Relaxed structures: Nb6CN5

In Nb6CN5, one Nb atom in 24 (site 1 of 3) was replaced by Sn or Bi. All runs used one cell of 48 atoms, in which the atoms and the lattice relaxed.

Nb6CN5 (P-6m2), relaxed in PBEsol:
{"group": "P-6m2", "cell": {"a": 2.95, "c": 17.114}, "sites": [["C", "1a", 0, 0, 0], ["N", "1b", 0, 0, 0.5], ["N", "2g", 0, 0, 0.1689], ["N", "2g", 0, 0, 0.334], ["Nb", "2h", "1/3", "2/3", 0.0828], ["Nb", "2h", "1/3", "2/3", 0.2501], ["Nb", "2h", "1/3", "2/3", 0.4167]]}

Nb6CN5 (P-6m2), relaxed in r2SCAN+SOC:
{"group": "P-6m2", "cell": {"a": 2.97, "c": 17.222}, "sites": [["C", "1a", 0, 0, 0], ["N", "1b", 0, 0, 0.5], ["N", "2g", 0, 0, 0.1689], ["N", "2g", 0, 0, 0.3339], ["Nb", "2h", "1/3", "2/3", 0.0825], ["Nb", "2h", "1/3", "2/3", 0.25], ["Nb", "2h", "1/3", "2/3", 0.4166]]}

Sn substituting for Nb (site 1 of 3) in Nb6CN5 (P-6m2), 1 in 24, relaxed in r2SCAN:
{"group": "P3m1", "cell": {"a": 5.952, "c": 17.307}, "sites": [["C", "1b", "1/3", "2/3", 0.9984], ["C", "3d", 0.35, 0.175, 0.0057], ["N", "1b", "1/3", "2/3", 0.1713], ["N", "1b", "1/3", "2/3", 0.3342], ["N", "1b", "1/3", "2/3", 0.4992], ["N", "1b", "1/3", "2/3", 0.6638], ["N", "1b", "1/3", "2/3", 0.8309], ["N", "3d", 0.3329, 0.1665, 0.6644], ["N", "3d", 0.3332, 0.1666, 0.4994], ["N", "3d", 0.3334, 0.1667, 0.1705], ["N", "3d", 0.3334, 0.1667, 0.3343], ["N", "3d", 0.3489, 0.1744, 0.8249], ["Nb", "1a", 0, 0, 0.0873], ["Nb", "1a", 0, 0, 0.2513], ["Nb", "1a", 0, 0, 0.4167], ["Nb", "1a", 0, 0, 0.5828], ["Nb", "1a", 0, 0, 0.7494], ["Nb", "3d", 0.0001, 0.5001, 0.2508], ["Nb", "3d", 0.0004, 0.5002, 0.5824], ["Nb", "3d", 0.0028, 0.5014, 0.0834], ["Nb", "3d", 0.5, 0, 0.4166], ["Nb", "3d", 0.5009, 0.0019, 0.748], ["Nb", "3d", 0.5017, 0.0033, 0.9162], ["Sn", "1a", 0, 0, 0.9249]]}

Sn substituting for Nb (site 1 of 3) in Nb6CN5 (P-6m2), 1 in 24, relaxed in PBEsol:
{"group": "P3m1", "cell": {"a": 5.914, "c": 17.198}, "sites": [["C", "1b", "1/3", "2/3", 0.9985], ["C", "3d", 0.3517, 0.1758, 0.0057], ["N", "1b", "1/3", "2/3", 0.1714], ["N", "1b", "1/3", "2/3", 0.3342], ["N", "1b", "1/3", "2/3", 0.4992], ["N", "1b", "1/3", "2/3", 0.6637], ["N", "1b", "1/3", "2/3", 0.8308], ["N", "3d", 0.3328, 0.1664, 0.6644], ["N", "3d", 0.3331, 0.1666, 0.4994], ["N", "3d", 0.3334, 0.1667, 0.3343], ["N", "3d", 0.3335, 0.1668, 0.1705], ["N", "3d", 0.3504, 0.1752, 0.8248], ["Nb", "1a", 0, 0, 0.0874], ["Nb", "1a", 0, 0, 0.2513], ["Nb", "1a", 0, 0, 0.4168], ["Nb", "1a", 0, 0, 0.5828], ["Nb", "1a", 0, 0, 0.7495], ["Nb", "3d", 0.0002, 0.5001, 0.2509], ["Nb", "3d", 0.0004, 0.5002, 0.5823], ["Nb", "3d", 0.0025, 0.5012, 0.0838], ["Nb", "3d", 0.5, 0, 0.4166], ["Nb", "3d", 0.5009, 0.0018, 0.7478], ["Nb", "3d", 0.5015, 0.0031, 0.916], ["Sn", "1a", 0, 0, 0.9249]]}

Sn substituting for Nb (site 1 of 3) in Nb6CN5 (P-6m2), 1 in 24, relaxed in r2SCAN+SOC:
{"group": "P3m1", "cell": {"a": 5.952, "c": 17.306}, "sites": [["C", "1b", "1/3", "2/3", 0.9983], ["C", "3d", 0.3502, 0.1751, 0.0056], ["N", "1b", "1/3", "2/3", 0.1713], ["N", "1b", "1/3", "2/3", 0.3342], ["N", "1b", "1/3", "2/3", 0.4992], ["N", "1b", "1/3", "2/3", 0.6638], ["N", "1b", "1/3", "2/3", 0.8309], ["N", "3d", 0.3329, 0.1665, 0.6644], ["N", "3d", 0.3332, 0.1666, 0.4994], ["N", "3d", 0.3334, 0.1667, 0.3343], ["N", "3d", 0.3335, 0.1667, 0.1705], ["N", "3d", 0.3488, 0.1744, 0.8249], ["Nb", "1a", 0, 0, 0.0873], ["Nb", "1a", 0, 0, 0.2513], ["Nb", "1a", 0, 0, 0.4168], ["Nb", "1a", 0, 0, 0.5828], ["Nb", "1a", 0, 0, 0.7494], ["Nb", "3d", 0.0001, 0.5, 0.2508], ["Nb", "3d", 0.0004, 0.5002, 0.5824], ["Nb", "3d", 0.0029, 0.5015, 0.0834], ["Nb", "3d", 0.5, 0, 0.4166], ["Nb", "3d", 0.5009, 0.0019, 0.748], ["Nb", "3d", 0.5017, 0.0035, 0.9162], ["Sn", "1a", 0, 0, 0.9251]]}

Bi substituting for Nb (site 1 of 3) in Nb6CN5 (P-6m2), 1 in 24, relaxed in r2SCAN:
{"group": "P3m1", "cell": {"a": 5.963, "c": 17.382}, "sites": [["Bi", "1a", 0, 0, 0.9269], ["C", "1b", "1/3", "2/3", 0.9979], ["C", "3d", 0.3592, 0.1796, 0.0092], ["N", "1b", "1/3", "2/3", 0.1726], ["N", "1b", "1/3", "2/3", 0.3345], ["N", "1b", "1/3", "2/3", 0.4988], ["N", "1b", "1/3", "2/3", 0.6625], ["N", "1b", "1/3", "2/3", 0.8304], ["N", "3d", 0.3331, 0.1665, 0.499], ["N", "3d", 0.3334, 0.1667, 0.3348], ["N", "3d", 0.3339, 0.1669, 0.6631], ["N", "3d", 0.3346, 0.1673, 0.1716], ["N", "3d", 0.3534, 0.1767, 0.8221], ["Nb", "1a", 0, 0, 0.0899], ["Nb", "1a", 0, 0, 0.2523], ["Nb", "1a", 0, 0, 0.4168], ["Nb", "1a", 0, 0, 0.582], ["Nb", "1a", 0, 0, 0.7471], ["Nb", "3d", 0.0005, 0.5003, 0.5816], ["Nb", "3d", 0.0052, 0.5026, 0.0845], ["Nb", "3d", 0.5, 0, 0.4166], ["Nb", "3d", 0.5, 0, 0.2516], ["Nb", "3d", 0.5014, 0.0028, 0.7466], ["Nb", "3d", 0.5018, 0.0036, 0.9154]]}

Bi substituting for Nb (site 1 of 3) in Nb6CN5 (P-6m2), 1 in 24, relaxed in PBEsol:
{"group": "P3m1", "cell": {"a": 5.924, "c": 17.268}, "sites": [["Bi", "1a", 0, 0, 0.9264], ["C", "1b", "1/3", "2/3", 0.9981], ["C", "3d", 0.3603, 0.1802, 0.0087], ["N", "1b", "1/3", "2/3", 0.1726], ["N", "1b", "1/3", "2/3", 0.3346], ["N", "1b", "1/3", "2/3", 0.4988], ["N", "1b", "1/3", "2/3", 0.6625], ["N", "1b", "1/3", "2/3", 0.8303], ["N", "3d", 0.333, 0.1665, 0.499], ["N", "3d", 0.3334, 0.1667, 0.3348], ["N", "3d", 0.3338, 0.1669, 0.6632], ["N", "3d", 0.3346, 0.1673, 0.1715], ["N", "3d", 0.3537, 0.1769, 0.8223], ["Nb", "1a", 0, 0, 0.0898], ["Nb", "1a", 0, 0, 0.2522], ["Nb", "1a", 0, 0, 0.4168], ["Nb", "1a", 0, 0, 0.582], ["Nb", "1a", 0, 0, 0.7472], ["Nb", "3d", 0, 0.5, 0.2517], ["Nb", "3d", 0.0005, 0.5003, 0.5816], ["Nb", "3d", 0.0045, 0.5022, 0.0849], ["Nb", "3d", 0.5, 0, 0.4167], ["Nb", "3d", 0.5012, 0.0025, 0.7466], ["Nb", "3d", 0.5016, 0.0032, 0.9152]]}

Bi substituting for Nb (site 1 of 3) in Nb6CN5 (P-6m2), 1 in 24, relaxed in r2SCAN+SOC:
{"group": "P3m1", "cell": {"a": 5.963, "c": 17.382}, "sites": [["Bi", "1a", 0, 0, 0.9274], ["C", "1b", "1/3", "2/3", 0.9978], ["C", "3d", 0.3604, 0.1802, 0.0092], ["N", "1b", "1/3", "2/3", 0.1726], ["N", "1b", "1/3", "2/3", 0.3345], ["N", "1b", "1/3", "2/3", 0.4988], ["N", "1b", "1/3", "2/3", 0.6625], ["N", "1b", "1/3", "2/3", 0.8304], ["N", "3d", 0.3331, 0.1665, 0.499], ["N", "3d", 0.3334, 0.1667, 0.3348], ["N", "3d", 0.3338, 0.1669, 0.6631], ["N", "3d", 0.3345, 0.1672, 0.1715], ["N", "3d", 0.3541, 0.177, 0.822], ["Nb", "1a", 0, 0, 0.0898], ["Nb", "1a", 0, 0, 0.2523], ["Nb", "1a", 0, 0, 0.4168], ["Nb", "1a", 0, 0, 0.5821], ["Nb", "1a", 0, 0, 0.7473], ["Nb", "3d", 0.0005, 0.5003, 0.5816], ["Nb", "3d", 0.0054, 0.5027, 0.0845], ["Nb", "3d", 0.5, 0, 0.4166], ["Nb", "3d", 0.5, 0, 0.2516], ["Nb", "3d", 0.5014, 0.0028, 0.7466], ["Nb", "3d", 0.502, 0.0039, 0.9153]]}
